Relaxed structures: HfVN2

Films of HfVN2 with (11-20) faces were cut to different thicknesses. Each has the bulk's composition, and bare surfaces. The in-plane lattice was held at the bulk's, and all atoms relaxed.

The (11-20) surface of HfVN2 (P-6m2), 4.5 Å film, relaxed in PBE:
12
Lattice="5.3609 0 0 0 5.1426 0 0 0 15.9691" pbc="T T F"
Hf 0 4.023 6.488
N 1.412 2.559 6.57
N 3.949 2.559 6.57
V 2.68 1.218 6.809
Hf 0 1.587 7.985
V 2.68 3.577 7.985
N 1.374 5.058 7.985
N 3.986 5.058 7.985
V 2.68 1.218 9.16
N 1.412 2.559 9.399
N 3.949 2.559 9.399
Hf 0 4.023 9.481

The (11-20) surface of HfVN2 (P-6m2), 5.9 Å film, relaxed in PBE:
16
Lattice="5.3609 0 0 0 5.1426 0 0 0 17.4536" pbc="T T F"
Hf 0 4.032 6.436
N 1.421 2.566 6.596
N 3.94 2.566 6.596
V 2.68 1.178 6.804
N 1.402 5.106 7.892
N 3.959 5.106 7.892
Hf 0 1.629 7.967
V 2.68 3.527 7.968
V 2.68 0.956 9.485
Hf 0 4.2 9.487
N 1.402 2.535 9.562
N 3.959 2.535 9.562
V 2.68 3.75 10.65
N 1.421 5.138 10.858
N 3.94 5.138 10.858
Hf 0 1.461 11.018

The (11-20) surface of HfVN2 (P-6m2), 7.4 Å film, relaxed in PBE:
20
Lattice="5.3609 0 0 0 5.1426 0 0 0 18.9381" pbc="T T F"
Hf 0 4.054 6.431
N 1.437 2.588 6.584
N 3.924 2.588 6.584
V 2.68 1.151 6.767
Hf 0 1.657 7.906
N 1.417 5.125 7.948
N 3.944 5.125 7.948
V 2.68 3.496 8.011
V 2.68 0.837 9.469
N 1.428 2.551 9.469
N 3.933 2.551 9.469
Hf 0 4.203 9.469
V 2.68 3.496 10.927
Hf 0 1.657 11.032
N 1.417 5.125 10.99
N 3.944 5.125 10.99
V 2.68 1.151 12.171
N 1.437 2.588 12.355
N 3.924 2.588 12.355
Hf 0 4.054 12.507

The (11-20) surface of HfVN2 (P-6m2), 8.9 Å film, relaxed in PBE:
24
Lattice="5.3609 0 0 0 5.1426 0 0 0 20.4227" pbc="T T F"
Hf 0 4.046 6.412
N 1.437 2.587 6.581
N 3.923 2.587 6.581
V 2.68 1.14 6.775
Hf 0 1.662 7.897
N 1.418 5.131 7.943
N 3.943 5.131 7.943
V 2.68 3.492 8.009
Hf 0 4.232 9.42
V 2.68 0.862 9.498
N 1.432 2.563 9.496
N 3.929 2.563 9.496
V 2.68 3.434 10.924
N 1.432 5.135 10.927
N 3.929 5.135 10.927
Hf 0 1.661 11.003
V 2.68 0.921 12.413
N 1.418 2.56 12.48
N 3.943 2.56 12.48
Hf 0 4.233 12.525
V 2.68 3.711 13.647
N 1.437 0.015 13.842
N 3.923 0.015 13.842
Hf 0 1.475 14.011
